Relaxed structures: WP2

The amount of Al in WP2 was varied, by putting it in place of one W atom in cells of 36, 24 and 12 atoms. In each cell the atoms and the lattice relaxed.

WP2 (Cmc21), relaxed in r2SCAN+rVV10:
{"group": "Cmc2_1", "cell": {"a": 3.176, "b": 11.152, "c": 4.979}, "sites": [["P", "4a", 0, 0.299, 0.6997], ["P", "4a", 0, 0.4306, 0.3825], ["W", "4a", 0, 0.0932, 0.5008]]}

Al substituting for W in WP2 (Cmc21), 8.33% Al, relaxed in r2SCAN:
36
Lattice="-4.8117 -5.5934 -4.9822 4.8117 5.5953 -4.9844 4.8117 -5.5953 4.9844" pbc="T T T"
P 1.604 -0.771 -8.02
P -1.607 -2.248 -6.475
P 3.198 3.373 -6.475
P 1.604 -2.241 -6.438
P -0.018 -4.859 -5.602
P 3.226 -4.859 -5.602
P -3.208 -4.823 -5.554
P 1.604 0.79 -5.555
W 0.009 -1.046 -4.976
W 3.199 -1.046 -4.976
W 4.804 4.557 -4.962
P 0.006 -3.38 -4.008
P 3.202 -3.38 -4.008
P 4.74 2.274 -3.996
P 0.003 -6.365 -3.059
P 3.205 -6.365 -3.059
P 1.604 -0.801 -3.066
P 4.732 -0.815 -3.125
Al 6.416 1.193 -2.654
W 1.604 -4.553 -2.478
W -1.605 -4.549 -2.468
W 4.813 -4.549 -2.468
W 3.173 1.028 -2.488
P 0.003 -7.843 -1.491
P 1.604 -2.254 -1.472
P 4.821 -2.222 -1.491
P 0.026 -4.812 -0.568
P 3.182 -4.812 -0.568
W 1.604 -6.633 0.035
W 3.216 -1.038 0.023
W 6.416 -1.041 0.022
P 1.604 -8.953 1.016
P 3.279 -3.321 0.989
P 6.416 -3.333 0.992
P 3.288 -6.411 1.859
W 4.847 -4.567 2.497

Al substituting for W in WP2 (Cmc21), 8.33% Al, relaxed in PBEsol:
36
Lattice="-4.7575 -5.5734 -4.9465 4.7575 5.5746 -4.9479 4.7575 -5.5746 4.9479" pbc="T T T"
P 1.586 -0.78 -7.96
P -1.591 -2.267 -6.424
P 1.586 -2.271 -6.389
P 3.166 3.332 -6.419
P -0.016 -4.825 -5.565
P 3.187 -4.825 -5.565
P -3.172 -4.794 -5.51
P 1.586 0.796 -5.513
W 0.008 -1.04 -4.951
W 3.163 -1.04 -4.951
W 4.75 4.547 -4.932
P 0.005 -3.339 -3.974
P 3.166 -3.339 -3.974
P 4.684 2.294 -3.959
P 4.677 -0.82 -3.095
P 0.003 -6.35 -3.037
P 3.169 -6.35 -3.037
P 1.586 -0.812 -3.045
Al 6.343 1.137 -2.642
W -1.585 -4.533 -2.456
W 1.586 -4.539 -2.466
W 4.757 -4.533 -2.456
W 3.135 1.024 -2.476
P 0.005 -7.842 -1.476
P 1.586 -2.272 -1.453
P 4.764 -2.243 -1.471
P 0.024 -4.784 -0.562
P 3.148 -4.784 -0.562
W 1.586 -6.605 0.03
W 3.179 -1.028 0.016
W 6.343 -1.027 0.01
P 1.586 -8.891 1.013
P 3.246 -3.281 0.989
P 6.343 -3.289 0.987
P 3.252 -6.395 1.853
W 4.795 -4.55 2.472

Al substituting for W in WP2 (Cmc21), 8.33% Al, relaxed in HSE06:
36
Lattice="-4.778 -5.569 -4.9469 4.778 5.5767 -4.9555 4.778 -5.5767 4.9555" pbc="T T T"
P 1.593 -0.767 -7.96
P -1.594 -2.246 -6.433
P 1.593 -2.247 -6.392
P 3.175 3.353 -6.428
P -0.02 -4.835 -5.563
P 3.205 -4.835 -5.563
P -3.185 -4.801 -5.51
P 1.593 0.795 -5.511
W 0.008 -1.039 -4.949
W 3.178 -1.039 -4.949
W 4.77 4.549 -4.935
P 0.006 -3.355 -3.983
P 3.18 -3.355 -3.983
P 4.7 2.282 -3.97
P 4.688 -0.827 -3.101
P 0.001 -6.34 -3.031
P 3.184 -6.34 -3.031
P 1.593 -0.8 -3.044
Al 6.371 1.184 -2.677
W 1.593 -4.537 -2.459
W 3.156 1.021 -2.478
W -1.593 -4.532 -2.45
W 4.779 -4.532 -2.45
P 0.002 -7.822 -1.478
P 1.593 -2.252 -1.459
P 4.788 -2.224 -1.472
P 0.027 -4.783 -0.559
P 3.159 -4.783 -0.559
W 1.593 -6.599 0.042
W 3.193 -1.028 0.02
W 6.371 -1.029 0.021
P 1.593 -8.909 1.015
P 3.263 -3.295 0.985
P 6.371 -3.307 0.994
P 3.275 -6.404 1.854
W 4.808 -4.556 2.477

Al substituting for W in WP2 (Cmc21), 12.5% Al, relaxed in r2SCAN:
24
Lattice="-4.8318 -5.599 0.0072 -1.6095 5.6044 -4.9861 1.6143 -5.5958 -4.9778" pbc="T T T"
P -3.235 -3.381 -8.987
P -3.233 -6.379 -8.026
P -1.587 -0.778 -8.038
W -4.833 -4.556 -7.449
W -1.654 -4.566 -7.446
P -4.85 -2.243 -6.455
P -1.619 -2.244 -6.465
P -3.226 -7.804 -6.415
P -0.007 -4.853 -5.595
P -4.825 0.746 -5.611
P -3.253 -4.821 -5.53
P -1.578 0.777 -5.536
W -1.592 -6.645 -4.956
W -3.217 -1.037 -4.968
W -1.625 4.56 -4.961
W 0 -1.037 -4.925
P 0.031 -3.375 -3.994
P -3.142 -3.325 -3.988
P -1.692 2.284 -3.99
P -3.116 -6.417 -3.093
P -1.706 -0.812 -3.101
Al -4.831 -4.363 -2.653
W -1.551 -4.566 -2.468
P -1.58 -2.242 -1.489

Al substituting for W in WP2 (Cmc21), 12.5% Al, relaxed in PBEsol:
24
Lattice="-4.7771 -5.5746 0.0084 -1.5917 5.5815 -4.9513 1.5966 -5.5708 -4.9407" pbc="T T T"
P -3.199 -3.332 -8.916
P -3.196 -6.367 -7.966
P -1.57 -0.782 -7.982
W -4.776 -4.535 -7.398
W -1.639 -4.545 -7.397
P -3.192 -7.81 -6.361
P -4.793 -2.258 -6.399
P -1.599 -2.258 -6.412
P -0.003 -4.814 -5.558
P -4.774 0.761 -5.573
P -3.214 -4.789 -5.487
P -1.561 0.787 -5.495
W -1.574 -6.609 -4.928
W -3.182 -1.023 -4.941
W 0.001 -1.027 -4.892
W -1.606 4.554 -4.938
P -3.1 -3.279 -3.952
P 0.032 -3.33 -3.96
P -1.679 2.304 -3.955
P -3.084 -6.392 -3.061
P -1.684 -0.812 -3.07
Al -4.775 -4.4 -2.646
W -1.532 -4.543 -2.454
P -1.565 -2.259 -1.47

Al substituting for W in WP2 (Cmc21), 12.5% Al, relaxed in HSE06:
24
Lattice="-4.8058 -5.5724 0.0098 -1.6012 5.5805 -4.9534 1.6062 -5.5674 -4.9402" pbc="T T T"
P -3.218 -3.351 -8.919
P -3.216 -6.353 -7.961
P -1.578 -0.775 -7.979
W -4.806 -4.537 -7.394
W -1.645 -4.547 -7.392
P -3.21 -7.782 -6.361
P -4.825 -2.24 -6.401
P -1.609 -2.238 -6.416
P -0.008 -4.823 -5.553
P -4.798 0.75 -5.57
P -3.234 -4.789 -5.486
P -1.57 0.785 -5.493
W -1.582 -6.607 -4.921
W -3.201 -1.021 -4.937
W 0 -1.022 -4.887
W -1.617 4.553 -4.933
P -3.114 -3.293 -3.957
P 0.031 -3.35 -3.963
P -1.691 2.29 -3.96
P -3.093 -6.396 -3.063
P -1.703 -0.816 -3.075
Al -4.804 -4.352 -2.672
W -1.543 -4.549 -2.449
P -1.571 -2.241 -1.473

Al substituting for W in WP2 (Cmc21), 25% Al, relaxed in r2SCAN:
12
Lattice="1.6125 -5.6027 -0.0066 3.2481 0.0122 5.027 -3.2366 0.0024 5.0197" pbc="T T T"
Al 1.623 -4.375 2.414
P -1.614 -2.25 3.526
P 1.618 -2.182 3.559
P -0.044 -4.87 4.423
P 3.284 -4.853 4.452
W 0.005 -1.047 5.068
W 3.239 -1.039 5.08
P 0.07 -3.359 5.973
P 3.185 -3.35 6.015
P -1.572 -0.794 6.928
P 1.567 -0.818 6.918
W 1.626 -4.583 7.555

Al substituting for W in WP2 (Cmc21), 25% Al, relaxed in PBEsol:
12
Lattice="1.5905 -5.5785 -0.0151 3.2003 0.0189 4.9955 -3.1932 0.0098 4.9909" pbc="T T T"
Al 1.603 -4.415 2.394
P -1.595 -2.256 3.509
P 1.594 -2.211 3.542
P -0.043 -4.822 4.391
P 3.231 -4.807 4.417
W 0.002 -1.023 5.015
W 3.192 -1.019 5.039
P 0.075 -3.302 5.934
P 3.135 -3.296 5.978
P -1.55 -0.795 6.889
P 1.546 -0.8 6.877
W 1.593 -4.544 7.502

Al substituting for W in WP2 (Cmc21), 25% Al, relaxed in r2SCAN+rVV10:
12
Lattice="1.6077 -5.5948 -0.0082 3.2347 0.0126 5.0175 -3.2237 0.0048 5.0105" pbc="T T T"
Al 1.613 -4.383 2.415
P -1.605 -2.248 3.518
P 1.612 -2.187 3.552
P -0.041 -4.855 4.415
P 3.272 -4.841 4.441
W 0.005 -1.041 5.056
W 3.228 -1.036 5.067
P 0.065 -3.347 5.965
P 3.174 -3.338 6
P -1.566 -0.794 6.916
P 1.565 -0.814 6.904
W 1.622 -4.573 7.538

Al substituting for W in WP2 (Cmc21), 25% Al, relaxed in HSE06:
12
Lattice="1.6065 -5.5695 -0.0001 3.2379 0.007 4.9866 -3.2273 -0.0042 4.9799" pbc="T T T"
Al 1.625 -4.373 2.352
P -1.614 -2.248 3.51
P 1.617 -2.196 3.543
P -0.047 -4.84 4.392
P 3.269 -4.822 4.426
W 0.005 -1.031 5.021
W 3.228 -1.025 5.052
P 0.083 -3.328 5.925
P 3.166 -3.322 5.979
P -1.561 -0.816 6.879
P 1.555 -0.823 6.87
W 1.611 -4.57 7.506
